Relaxed structures: Bi2Sb2SeTe5

In Bi2Sb2SeTe5, every Bi atom was replaced by Sc, As or In. Each began in the structure of Bi2Sb2SeTe5, and the atoms and the lattice relaxed within its symmetry.

In2Sb2SeTe5 (R3m), held on the lattice of Bi2Sb2SeTe5, relaxed in PBE+D3(BJ) (VASP):
{"group": "R3m", "cell": {"a": 4.286, "c": 59.54}, "sites": [["In", "3a", 0, 0, 0.3033], ["In", "3a", 0, 0, 0.8002], ["Sb", "3a", 0, 0, 0.1996], ["Sb", "3a", 0, 0, 0.6952], ["Se", "3a", 0, 0, 0.9984], ["Te", "3a", 0, 0, 0.1079], ["Te", "3a", 0, 0, 0.3903], ["Te", "3a", 0, 0, 0.4991], ["Te", "3a", 0, 0, 0.6111], ["Te", "3a", 0, 0, 0.8948]]}
